Relaxed structures: Ni6BSn2

In Ni6BSn2, every Ni atom was replaced by Cu or Au. Each began in the structure of Ni6BSn2, and the atoms and the lattice relaxed within its symmetry.

Ni6BSn2 (Fm-3m), relaxed in AM05 (VASP):
{"group": "Fm-3m", "cell": {"a": 7.518}, "sites": [["B", "4a", 0, 0, 0], ["Ni", "24e", 0, 0, 0.2575], ["Sn", "8c", 0.25, 0.25, 0.25]]}

Ni6BSn2 (Fm-3m), relaxed in GAM (VASP):
{"group": "Fm-3m", "cell": {"a": 7.593}, "sites": [["B", "4a", 0, 0, 0], ["Ni", "24e", 0, 0, 0.2558], ["Sn", "8c", 0.25, 0.25, 0.25]]}

Ni6BSn2 (Fm-3m), relaxed in HSE06 (our DFT code):
{"group": "Fm-3m", "cell": {"a": 7.54}, "sites": [["B", "4a", 0, 0, 0], ["Ni", "24e", 0, 0, 0.2554], ["Sn", "8c", 0.25, 0.25, 0.25]]}

Ni6BSn2 (Fm-3m), relaxed in HSE12 (our DFT code):
{"group": "Fm-3m", "cell": {"a": 7.521}, "sites": [["B", "4a", 0, 0, 0], ["Ni", "24e", 0, 0, 0.2551], ["Sn", "8c", 0.25, 0.25, 0.25]]}

Ni6BSn2 (Fm-3m), relaxed in BLYP (SIESTA):
{"group": "Fm-3m", "cell": {"a": 7.797}, "sites": [["B", "4a", 0, 0, 0], ["Ni", "24e", 0, 0, 0.2558], ["Sn", "8c", 0.25, 0.25, 0.25]]}

Cu6BSn2 (Fm-3m), unstable to distortion according to a learned potential, relaxed in PBEsol (our DFT code):
{"group": "Fm-3m", "cell": {"a": 7.847}, "sites": [["B", "4a", 0, 0, 0], ["Cu", "24e", 0, 0, 0.2622], ["Sn", "8c", 0.25, 0.25, 0.25]]}

Cu6BSn2 (Fm-3m), unstable to distortion according to a learned potential, relaxed in AM05 (VASP):
{"group": "Fm-3m", "cell": {"a": 7.847}, "sites": [["B", "4a", 0, 0, 0], ["Cu", "24e", 0, 0, 0.262], ["Sn", "8c", 0.25, 0.25, 0.25]]}

Cu6BSn2 (Fm-3m), unstable to distortion according to a learned potential, relaxed in GAM (VASP):
{"group": "Fm-3m", "cell": {"a": 7.99}, "sites": [["B", "4a", 0, 0, 0], ["Cu", "24e", 0, 0, 0.2575], ["Sn", "8c", 0.25, 0.25, 0.25]]}

Cu6BSn2 (Fm-3m), unstable to distortion according to a learned potential, relaxed in r2SCAN+rVV10 (our DFT code):
{"group": "Fm-3m", "cell": {"a": 7.856}, "sites": [["B", "4a", 0, 0, 0], ["Cu", "24e", 0, 0, 0.2623], ["Sn", "8c", 0.25, 0.25, 0.25]]}

Cu6BSn2 (Fm-3m), unstable to distortion according to a learned potential, relaxed in HSE06 (our DFT code):
{"group": "Fm-3m", "cell": {"a": 7.963}, "sites": [["B", "4a", 0, 0, 0], ["Cu", "24e", 0, 0, 0.2602], ["Sn", "8c", 0.25, 0.25, 0.25]]}

Cu6BSn2 (Fm-3m), unstable to distortion according to a learned potential, relaxed in HSE12 (our DFT code):
{"group": "Fm-3m", "cell": {"a": 7.96}, "sites": [["B", "4a", 0, 0, 0], ["Cu", "24e", 0, 0, 0.2601], ["Sn", "8c", 0.25, 0.25, 0.25]]}

Cu6BSn2 (Fm-3m), unstable to distortion according to a learned potential, relaxed in BLYP (SIESTA):
{"group": "Fm-3m", "cell": {"a": 8.154}, "sites": [["B", "4a", 0, 0, 0], ["Cu", "24e", 0, 0, 0.2615], ["Sn", "8c", 0.25, 0.25, 0.25]]}

Au6BSn2 (Fm-3m), relaxed in PBEsol (our DFT code):
{"group": "Fm-3m", "cell": {"a": 8.634}, "sites": [["Au", "24e", 0, 0, 0.2582], ["B", "4a", 0, 0, 0], ["Sn", "8c", 0.25, 0.25, 0.25]]}

Au6BSn2 (Fm-3m), relaxed in AM05 (VASP):
{"group": "Fm-3m", "cell": {"a": 8.619}, "sites": [["Au", "24e", 0, 0, 0.2582], ["B", "4a", 0, 0, 0], ["Sn", "8c", 0.25, 0.25, 0.25]]}

Au6BSn2 (Fm-3m), relaxed in GAM (VASP):
{"group": "Fm-3m", "cell": {"a": 8.849}, "sites": [["Au", "24e", 0, 0, 0.2528], ["B", "4a", 0, 0, 0], ["Sn", "8c", 0.25, 0.25, 0.25]]}

Au6BSn2 (Fm-3m), relaxed in r2SCAN+rVV10 (our DFT code):
{"group": "Fm-3m", "cell": {"a": 8.667}, "sites": [["Au", "24e", 0, 0, 0.2585], ["B", "4a", 0, 0, 0], ["Sn", "8c", 0.25, 0.25, 0.25]]}

Au6BSn2 (Fm-3m), relaxed in HSE06 (our DFT code):
{"group": "Fm-3m", "cell": {"a": 8.714}, "sites": [["Au", "24e", 0, 0, 0.2571], ["B", "4a", 0, 0, 0], ["Sn", "8c", 0.25, 0.25, 0.25]]}

Au6BSn2 (Fm-3m), relaxed in HSE12 (our DFT code):
{"group": "Fm-3m", "cell": {"a": 8.708}, "sites": [["Au", "24e", 0, 0, 0.257], ["B", "4a", 0, 0, 0], ["Sn", "8c", 0.25, 0.25, 0.25]]}

Au6BSn2 (Fm-3m), relaxed in BLYP (SIESTA):
{"group": "Fm-3m", "cell": {"a": 9.041}, "sites": [["Au", "24e", 0, 0, 0.2552], ["B", "4a", 0, 0, 0], ["Sn", "8c", 0.25, 0.25, 0.25]]}

Au6BSn2 (Fm-3m), held on the lattice of Ni6BSn2, relaxed in r2SCAN (our DFT code):
{"group": "Fm-3m", "cell": {"a": 7.55}, "sites": [["Au", "24e", 0, 0, 0.2598], ["B", "4a", 0, 0, 0], ["Sn", "8c", 0.25, 0.25, 0.25]]}

Au6BSn2 (Fm-3m), held on the lattice of Ni6BSn2, relaxed in PBEsol (our DFT code):
{"group": "Fm-3m", "cell": {"a": 7.526}, "sites": [["Au", "24e", 0, 0, 0.2599], ["B", "4a", 0, 0, 0], ["Sn", "8c", 0.25, 0.25, 0.25]]}

Au6BSn2 (Fm-3m), held on the lattice of Ni6BSn2, relaxed in AM05 (VASP):
{"group": "Fm-3m", "cell": {"a": 7.518}, "sites": [["Au", "24e", 0, 0, 0.26], ["B", "4a", 0, 0, 0], ["Sn", "8c", 0.25, 0.25, 0.25]]}

Au6BSn2 (Fm-3m), held on the lattice of Ni6BSn2, relaxed in GAM (VASP):
{"group": "Fm-3m", "cell": {"a": 7.593}, "sites": [["Au", "24e", 0, 0, 0.2587], ["B", "4a", 0, 0, 0], ["Sn", "8c", 0.25, 0.25, 0.25]]}

Au6BSn2 (Fm-3m), held on the lattice of Ni6BSn2, relaxed in r2SCAN+rVV10 (our DFT code):
{"group": "Fm-3m", "cell": {"a": 7.524}, "sites": [["Au", "24e", 0, 0, 0.2598], ["B", "4a", 0, 0, 0], ["Sn", "8c", 0.25, 0.25, 0.25]]}

Au6BSn2 (Fm-3m), held on the lattice of Ni6BSn2, relaxed in HSE06 (our DFT code):
{"group": "Fm-3m", "cell": {"a": 7.54}, "sites": [["Au", "24e", 0, 0, 0.2596], ["B", "4a", 0, 0, 0], ["Sn", "8c", 0.25, 0.25, 0.25]]}

Au6BSn2 (Fm-3m), held on the lattice of Ni6BSn2, relaxed in HSE12 (our DFT code):
{"group": "Fm-3m", "cell": {"a": 7.521}, "sites": [["Au", "24e", 0, 0, 0.2595], ["B", "4a", 0, 0, 0], ["Sn", "8c", 0.25, 0.25, 0.25]]}

Au6BSn2 (Fm-3m), held on the lattice of Ni6BSn2, relaxed in BLYP (SIESTA):
{"group": "Fm-3m", "cell": {"a": 7.797}, "sites": [["Au", "24e", 0, 0, 0.2597], ["B", "4a", 0, 0, 0], ["Sn", "8c", 0.25, 0.25, 0.25]]}
